Relaxed structures from a DFT study of interstitial O in BN (F-43m)

They can include metastable forms, forms that only their symmetry keeps from distorting, and reference structures, such as a clean host or a free molecule. Many lattices were held, and may come from another functional.

A supercell with the defect (32 B, 32 N and 1 O atoms, charge +1, net moment 1 μB), relaxed in r2SCAN:
65
Lattice="0 7.2267 0 -7.2267 0 0 0 0 7.2267" pbc="T T T"
B -3.572 0.021 0.021
B -1.835 1.844 0.008
B -3.592 3.581 0.008
B -1.85 5.402 0.018
B -0.226 0.093 0.093
B -5.22 5.346 0.074
N -6.342 0.868 0.868
N -2.709 0.923 0.923
N -4.528 2.703 0.907
N -0.899 2.719 0.906
N -6.311 4.549 0.872
N -2.715 4.501 0.92
N -4.445 6.322 0.957
N -0.978 6.335 0.958
B -1.835 0.008 1.844
B -3.624 1.813 1.813
B -0.009 1.811 1.811
B -5.423 3.613 1.807
B -1.803 3.609 1.811
B -3.592 5.412 1.839
B -0.002 5.433 1.805
B -5.42 7.215 1.808
N -4.528 0.907 2.704
N -0.899 0.906 2.719
N -6.327 2.71 2.71
N -2.713 2.71 2.71
N -4.528 4.513 2.717
N -0.899 4.514 2.701
N -6.325 6.323 2.71
N -2.715 6.323 2.71
B -3.592 0.008 3.581
B -5.423 1.807 3.613
B -1.803 1.811 3.609
B -3.624 3.607 3.607
B -0.009 3.609 3.609
B -5.42 5.432 3.612
B -1.835 5.412 3.577
B -0.002 7.214 3.615
N -6.311 0.871 4.549
N -2.715 0.919 4.501
N -4.528 2.717 4.513
N -0.899 2.701 4.514
N -2.709 4.497 4.498
N -4.445 6.324 4.463
N -0.978 6.312 4.462
N -6.342 4.552 4.552
B -5.22 0.074 5.346
B -0.226 5.327 5.327
B -1.85 0.018 5.403
B -3.592 1.839 5.413
B -0.002 1.805 5.433
B -5.42 3.612 5.432
B -1.835 3.577 5.413
B -3.572 5.399 5.399
N -4.445 0.957 6.323
N -0.978 0.958 6.335
N -6.325 2.71 6.323
N -2.715 2.71 6.323
N -4.445 4.463 6.324
N -0.978 4.462 6.312
O -6.988 6.323 6.323
N -5.702 6.323 6.323
N -2.712 6.323 6.323
B -5.42 1.808 7.215
B -0.002 3.615 7.214

A supercell with the defect (108 B, 108 N and 1 O atoms, charge +1, net moment 1 μB), relaxed in r2SCAN:
217
Lattice="0 10.84 0 -10.84 0 0 0 0 10.84" pbc="T T T"
B -7.163 0.017 0.017
B -3.628 0.008 0.008
B -5.407 1.822 0.004
B -1.859 1.849 0.008
B -7.223 3.617 0
B -3.621 3.626 0.002
B -0.002 3.616 0.002
B -9.031 5.418 0.002
B -5.413 5.409 0.002
B -1.81 5.417 0
B -7.177 7.187 0.009
B -3.625 7.212 0.004
B -5.406 9.026 0.007
B -1.867 9.019 0.013
B -0.234 0.094 0.093
B -8.82 8.958 0.075
N -9.954 0.864 0.864
N -6.299 0.914 0.914
N -2.735 0.917 0.917
N -8.133 2.704 0.902
N -4.517 2.721 0.909
N -0.912 2.716 0.906
N -9.937 4.517 0.902
N -6.325 4.514 0.907
N -2.709 4.52 0.907
N -8.123 6.319 0.905
N -4.516 6.314 0.909
N -0.9 6.33 0.9
N -6.3 8.117 0.916
N -2.73 8.121 0.912
N -9.92 8.165 0.868
N -4.517 9.937 0.912
N -8.04 9.934 0.958
N -0.99 9.95 0.958
B -5.407 0.005 1.822
B -1.859 0.008 1.849
B -7.224 1.81 1.81
B -3.623 1.818 1.818
B -0.014 1.811 1.811
B -9.035 3.612 1.805
B -5.422 3.617 1.811
B -1.809 3.62 1.814
B -10.839 5.423 1.805
B -7.225 5.415 1.813
B -3.612 5.418 1.811
B -9.024 7.226 1.807
B -5.411 7.216 1.817
B -1.808 7.225 1.808
B -7.177 9.024 1.846
B -3.625 9.029 1.821
B -0.005 9.05 1.807
B -9.025 10.824 1.81
N -8.133 0.902 2.704
N -4.517 0.91 2.721
N -0.912 0.906 2.716
N -9.939 2.703 2.703
N -6.326 2.712 2.712
N -2.711 2.715 2.715
N -8.133 4.514 2.71
N -4.517 4.517 2.713
N -0.901 4.52 2.71
N -9.935 6.33 2.703
N -6.324 6.318 2.715
N -2.707 6.322 2.711
N -8.123 8.128 2.714
N -4.516 8.124 2.719
N -0.9 8.133 2.703
N -9.936 9.937 2.706
N -6.303 9.936 2.73
N -2.732 9.937 2.732
B -7.223 0.001 3.617
B -3.621 0.003 3.625
B -0.002 0.003 3.616
B -9.035 1.806 3.612
B -5.422 1.812 3.616
B -1.809 1.814 3.62
B -7.229 3.614 3.614
B -3.614 3.616 3.616
B -0.001 3.614 3.613
B -9.033 5.42 3.613
B -5.42 5.417 3.615
B -1.805 5.419 3.614
B -10.839 7.228 3.61
B -7.225 7.22 3.618
B -3.612 7.222 3.615
B -9.031 9.031 3.615
B -5.413 9.031 3.624
B -1.81 9.033 3.616
N -9.937 0.902 4.517
N -6.325 0.907 4.514
N -2.709 0.907 4.519
N -8.133 2.71 4.514
N -4.517 2.713 4.517
N -0.901 2.71 4.519
N -9.937 4.517 4.516
N -6.326 4.517 4.516
N -2.708 4.517 4.516
N -8.133 6.323 4.519
N -4.517 6.32 4.516
N -0.901 6.323 4.513
N -9.937 8.131 4.516
N -6.325 8.126 4.519
N -2.709 8.126 4.513
N -8.13 9.937 4.516
N -4.517 9.936 4.516
N -0.903 9.937 4.516
B -9.031 0.002 5.418
B -5.413 0.003 5.408
B -1.81 0.001 5.416
B -10.839 1.805 5.422
B -7.225 1.813 5.414
B -3.612 1.812 5.417
B -9.033 3.613 5.42
B -5.42 3.616 5.417
B -1.805 3.614 5.419
B -7.229 5.419 5.418
B -3.614 5.417 5.417
B -0.001 5.419 5.419
B -9.035 7.228 5.421
B -5.422 7.222 5.416
B -1.809 7.219 5.413
B -7.223 9.033 5.416
B -3.621 9.031 5.407
B -0.002 9.031 5.417
N -8.123 0.905 6.319
N -4.516 0.909 6.314
N -0.9 0.9 6.33
N -9.935 2.703 6.33
N -6.324 2.715 6.318
N -2.707 2.711 6.322
N -8.133 4.519 6.323
N -4.517 4.516 6.32
N -0.901 4.513 6.322
N -9.939 6.33 6.33
N -6.326 6.321 6.321
N -2.711 6.318 6.318
N -8.133 8.131 6.329
N -4.517 8.123 6.312
N -0.912 8.127 6.317
N -9.936 9.936 6.327
N -6.303 9.937 6.302
N -2.732 9.936 6.301
B -7.177 0.009 7.187
B -3.625 0.004 7.212
B -9.024 1.807 7.226
B -5.411 1.817 7.216
B -1.808 1.809 7.224
B -10.839 3.611 7.228
B -7.225 3.619 7.22
B -3.612 3.616 7.221
B -9.035 5.421 7.227
B -5.422 5.417 7.221
B -1.809 5.413 7.219
B -7.224 7.223 7.223
B -3.623 7.215 7.215
B -0.014 7.222 7.222
B -9.025 9.049 7.223
B -5.407 9.029 7.211
B -1.859 9.025 7.184
B -0.005 10.824 7.226
N -6.3 0.916 8.117
N -2.73 0.912 8.121
N -8.122 2.714 8.128
N -4.516 2.719 8.124
N -0.9 2.703 8.133
N -9.937 4.516 8.131
N -6.325 4.519 8.126
N -2.709 4.513 8.126
N -8.133 6.329 8.131
N -4.517 6.312 8.123
N -0.912 6.317 8.127
N -6.299 8.119 8.119
N -2.735 8.116 8.116
N -8.04 9.939 8.074
N -4.517 9.936 8.121
N -0.99 9.923 8.075
N -9.92 0.869 8.164
N -9.954 8.169 8.169
B -0.234 8.939 8.939
B -5.406 0.008 9.025
B -1.867 0.014 9.019
B -8.821 0.075 8.958
B -7.177 1.846 9.024
B -3.625 1.821 9.029
B -0.005 1.807 9.049
B -9.031 3.615 9.031
B -5.413 3.625 9.03
B -1.81 3.616 9.032
B -7.223 5.416 9.032
B -3.621 5.408 9.03
B -0.002 5.417 9.03
B -9.025 7.223 9.049
B -5.407 7.211 9.028
B -1.859 7.184 9.024
B -7.163 9.016 9.016
B -3.628 9.025 9.025
N -4.517 0.912 9.937
N -8.04 0.959 9.934
N -9.936 2.706 9.937
N -6.303 2.73 9.936
N -2.732 2.732 9.937
N -8.13 4.517 9.936
N -4.517 4.517 9.936
N -0.903 4.517 9.936
N -9.936 6.327 9.936
N -6.303 6.303 9.937
N -2.732 6.301 9.936
N -8.04 8.075 9.939
N -4.517 8.121 9.936
N -0.99 8.075 9.923
O -10.599 9.936 9.937
N -9.31 9.937 9.936
N -6.3 9.937 9.936
N -2.733 9.937 9.936
N -0.99 0.958 9.95
B -9.025 1.81 10.824
B -0.005 7.226 10.823

A supercell with the defect (32 B, 32 N and 1 O atoms, charge +1, net moment 1 μB), relaxed in HSE06 with r2SCAN's correction to the forces for the k-mesh:
65
Lattice="0 7.1949 0 -7.1949 0 0 0 0 7.1949" pbc="T T T"
B -3.554 0.021 0.018
B -1.824 1.836 0.006
B -3.573 3.565 0.006
B -1.837 5.38 0.015
B -0.222 0.094 0.091
B -5.192 5.321 0.074
N -6.312 0.863 0.864
N -2.695 0.917 0.918
N -4.506 2.69 0.903
N -0.893 2.706 0.902
N -6.281 4.527 0.868
N -2.702 4.479 0.915
N -4.423 6.294 0.953
N -0.972 6.304 0.953
B -1.824 0.009 1.833
B -3.604 1.806 1.803
B -0.004 1.803 1.8
B -5.395 3.598 1.797
B -1.792 3.593 1.801
B -7.194 5.409 1.795
B -3.573 5.389 1.829
B -5.392 7.184 1.798
N -4.506 0.902 2.691
N -0.893 0.901 2.707
N -6.297 2.697 2.698
N -2.699 2.697 2.698
N -4.506 4.492 2.704
N -0.893 4.493 2.689
N -6.295 6.294 2.698
N -2.701 6.294 2.698
B -3.573 0.009 3.563
B -5.395 1.8 3.595
B -1.792 1.804 3.591
B -3.604 3.592 3.589
B -0.004 3.595 3.592
B -5.392 5.409 3.594
B -1.824 5.389 3.559
B -7.194 7.183 3.597
N -4.423 6.295 4.443
N -0.972 6.284 4.442
N -6.281 0.867 4.528
N -2.702 0.914 4.48
N -4.506 2.703 4.493
N -0.893 2.688 4.494
N -6.312 4.53 4.531
N -2.695 4.476 4.477
B -5.192 0.077 5.318
B -0.222 5.304 5.301
B -1.837 0.018 5.377
B -7.194 1.798 5.406
B -3.573 1.832 5.386
B -5.392 3.597 5.406
B -1.824 3.561 5.386
B -3.554 5.376 5.373
N -4.423 0.952 6.295
N -0.972 0.952 6.305
N -6.295 2.697 6.295
N -2.701 2.697 6.295
N -4.423 4.442 6.296
N -0.972 4.441 6.285
O -6.951 6.295 6.294
N -5.678 6.294 6.295
N -2.698 6.294 6.295
B -5.392 1.801 7.181
B -7.194 3.6 7.181

A supercell with the defect (32 B, 32 N and 1 O atoms, charge +1, net moment 1 μB), relaxed in PBEsol with r2SCAN's correction to the forces for the k-mesh:
65
Lattice="0 7.2134 0 -7.2134 0 0 0 0 7.2134" pbc="T T T"
B -3.563 0.022 0.019
B -1.828 1.842 0.007
B -3.582 3.575 0.007
B -1.842 5.393 0.016
B -0.221 0.093 0.09
B -5.209 5.339 0.07
N -6.328 0.866 0.867
N -2.701 0.921 0.922
N -4.518 2.698 0.905
N -0.895 2.713 0.905
N -6.298 4.539 0.869
N -2.709 4.49 0.919
N -4.432 6.312 0.957
N -0.976 6.319 0.958
B -1.828 0.011 1.839
B -3.613 1.811 1.808
B -0.004 1.807 1.804
B -5.41 3.608 1.8
B -1.796 3.603 1.806
B -7.212 5.423 1.799
B -3.582 5.401 1.834
B -5.406 7.202 1.801
N -4.518 0.904 2.699
N -0.895 0.903 2.714
N -6.313 2.704 2.705
N -2.706 2.704 2.705
N -4.518 4.504 2.711
N -0.895 4.504 2.696
N -6.311 6.311 2.705
N -2.708 6.31 2.705
B -3.582 0.011 3.572
B -5.41 1.804 3.605
B -1.796 1.809 3.6
B -3.613 3.601 3.598
B -0.004 3.604 3.601
B -5.407 5.423 3.604
B -1.828 5.402 3.567
B -7.212 7.202 3.607
N -6.297 0.869 4.54
N -2.709 0.917 4.491
N -4.518 2.71 4.505
N -0.895 2.695 4.505
N -6.328 4.542 4.543
N -2.701 4.487 4.488
N -4.432 6.308 4.453
N -0.975 6.301 4.453
B -5.21 0.074 5.335
B -0.221 5.319 5.316
B -1.841 0.018 5.39
B -7.212 1.802 5.42
B -3.582 1.837 5.398
B -5.406 3.607 5.42
B -1.828 3.57 5.398
B -3.563 5.389 5.387
N -4.432 0.956 6.314
N -0.975 0.956 6.321
N -6.311 2.704 6.312
N -2.708 2.704 6.312
N -4.432 4.452 6.31
N -0.976 4.451 6.303
O -6.976 6.309 6.313
N -5.689 6.312 6.31
N -2.705 6.31 6.312
B -5.407 1.805 7.199
B -7.212 3.61 7.199
